Relaxed structures: NbW2Mo

Shear strain was applied to NbW2Mo between [001] and [100]. The strain is the decrease of the right angle between them, in hundredths of a radian. Indices refer to the conventional cell of the ordered crystal (Imm2). Only the atoms relaxed in the strained cells.

NbW2Mo (Imm2), +1.8% shear strain between [001] and [100], relaxed in PBE (Quantum ESPRESSO):
{"group": "Cm", "cell": {"a": 9.543, "b": 4.539, "c": 3.201, "beta": 108.56}, "sites": [["Mo", "2a", 0.2479, 0.5, 0.2476], ["Nb", "2a", 0.499, 0.5, 0.9991], ["W", "2a", 0.0006, 0.5, 0.5005], ["W", "2a", 0.2525, 0, 0.7527]]}

NbW2Mo (Imm2), +3.6% shear strain between [001] and [100], relaxed in PBE (Quantum ESPRESSO):
{"group": "Cm", "cell": {"a": 9.489, "b": 4.539, "c": 3.201, "beta": 107.64}, "sites": [["Mo", "2a", 0.2479, 0.5, 0.2474], ["Nb", "2a", 0.499, 0.5, 0.9993], ["W", "2a", 0.0006, 0.5, 0.5004], ["W", "2a", 0.2525, 0, 0.7529]]}

NbW2Mo (Imm2), +5.4% shear strain between [001] and [100], relaxed in PBE (Quantum ESPRESSO):
{"group": "Cm", "cell": {"a": 9.436, "b": 4.539, "c": 3.202, "beta": 106.71}, "sites": [["Mo", "2a", 0.2479, 0.5, 0.2471], ["Nb", "2a", 0.499, 0.5, 0.9994], ["W", "2a", 0.0006, 0.5, 0.5004], ["W", "2a", 0.2525, 0, 0.7531]]}
